Relaxed structures: GaB2As3

The amount of Si in GaB2As3 was varied, by putting it in place of one Ga atom (site 2 of 2) in cells of 36 and 24 atoms. In each cell the atoms and the lattice relaxed.

GaB2As3 (P3m1), relaxed in PBEsol (GPAW):
{"group": "P3m1", "cell": {"a": 3.55, "c": 18.05}, "sites": [["As", "1a", 0, 0, 0.3048], ["As", "1a", 0, 0, 0.6096], ["As", "1a", 0, 0, 0.9555], ["As", "1c", "2/3", "1/3", 0.1527], ["As", "1c", "2/3", "1/3", 0.4571], ["As", "1c", "2/3", "1/3", 0.761], ["B", "1a", 0, 0, 0.1886], ["B", "1a", 0, 0, 0.4937], ["B", "1c", "2/3", "1/3", 0.3412], ["B", "1c", "2/3", "1/3", 0.6461], ["Ga", "1a", 0, 0, 0.8225], ["Ga", "1c", "2/3", "1/3", 0.0173]]}

Si substituting for Ga (site 2 of 2) in GaB2As3 (P3m1), 16.7% Si, relaxed in r2SCAN (VASP):
{"group": "P31m", "cell": {"a": 6.16, "c": 18.043}, "sites": [["As", "1a", 0, 0, 0.1501], ["As", "1a", 0, 0, 0.457], ["As", "1a", 0, 0, 0.7627], ["As", "2b", "1/3", "2/3", 0.1521], ["As", "2b", "1/3", "2/3", 0.4569], ["As", "2b", "1/3", "2/3", 0.7634], ["As", "3c", 0, 0.329, 0.9565], ["As", "3c", 0, 0.3329, 0.3037], ["As", "3c", 0, 0.3335, 0.6105], ["B", "1a", 0, 0, 0.3408], ["B", "1a", 0, 0, 0.6472], ["B", "2b", "1/3", "2/3", 0.3407], ["B", "2b", "1/3", "2/3", 0.6476], ["B", "3c", 0, 0.3334, 0.4942], ["B", "3c", 0, 0.3351, 0.1875], ["Ga", "2b", "1/3", "2/3", 0.0183], ["Ga", "3c", 0, 0.3324, 0.8213], ["Si", "1a", 0, 0, 0.0131]]}

Si substituting for Ga (site 2 of 2) in GaB2As3 (P3m1), 16.7% Si, relaxed in PBEsol (GPAW):
{"group": "P31m", "cell": {"a": 6.133, "c": 18.115}, "sites": [["As", "1a", 0, 0, 0.2402], ["As", "1a", 0, 0, 0.5431], ["As", "1a", 0, 0, 0.8478], ["As", "2b", "1/3", "2/3", 0.2399], ["As", "2b", "1/3", "2/3", 0.5433], ["As", "2b", "1/3", "2/3", 0.8454], ["As", "3c", 0, 0.6666, 0.3909], ["As", "3c", 0, 0.6673, 0.6952], ["As", "3c", 0, 0.6712, 0.0436], ["B", "1a", 0, 0, 0.3548], ["B", "1a", 0, 0, 0.6586], ["B", "2b", "1/3", "2/3", 0.3546], ["B", "2b", "1/3", "2/3", 0.6588], ["B", "3c", 0, 0.6656, 0.8108], ["B", "3c", 0, 0.6667, 0.5066], ["Ga", "2b", "1/3", "2/3", 0.9796], ["Ga", "3c", 0, 0.6672, 0.1787], ["Si", "1a", 0, 0, 0.9853]]}

Si substituting for Ga (site 2 of 2) in GaB2As3 (P3m1), 25% Si, relaxed in r2SCAN (VASP):
24
Lattice="3.5411 0 0 -1.7705 -3.0666 0 0 0 -36.2241" pbc="T T T"
As 1.771 -1.022 -35.437
Ga 1.771 -1.022 -32.961
As 0 -2.044 -31.889
B 0 -2.044 -29.797
As 1.771 -1.022 -29.132
B 1.771 -1.022 -27.033
As 0 -2.044 -26.356
B 0 -2.044 -24.259
As 1.771 -1.022 -23.581
B 1.771 -1.022 -21.48
As 0 -2.044 -20.81
Ga 0 -2.044 -18.378
As 1.771 -1.022 -17.303
Ga 1.771 -1.022 -14.91
As 0 -2.044 -13.839
B 0 -2.044 -11.762
As 1.771 -1.022 -11.088
B 1.771 -1.022 -8.99
As 0 -2.044 -8.31
B 0 -2.044 -6.214
As 1.771 -1.022 -5.536
B 1.771 -1.022 -3.434
As 0 -2.044 -2.771
Si 0 -2.044 -0.363

Si substituting for Ga (site 2 of 2) in GaB2As3 (P3m1), 25% Si, relaxed in PBEsol (GPAW):
24
Lattice="3.5171 0 0 -1.7585 -3.0459 0 0 0 -36.5414" pbc="T T T"
As 1.759 -1.015 -35.805
Ga 1.759 -1.015 -33.249
As 0 -2.031 -32.049
B 0 -2.031 -29.964
As 1.759 -1.015 -29.306
B 1.759 -1.015 -27.209
As 0 -2.031 -26.539
B 0 -2.031 -24.446
As 1.759 -1.015 -23.778
B 1.759 -1.015 -21.682
As 0 -2.031 -21.027
Ga 0 -2.031 -18.584
As 1.759 -1.015 -17.441
Ga 1.759 -1.015 -15.044
As 0 -2.031 -13.906
B 0 -2.031 -11.834
As 1.759 -1.015 -11.17
B 1.759 -1.015 -9.076
As 0 -2.031 -8.405
B 0 -2.031 -6.313
As 1.759 -1.015 -5.643
B 1.759 -1.015 -3.545
As 0 -2.031 -2.892
Si 0 -2.031 -0.455
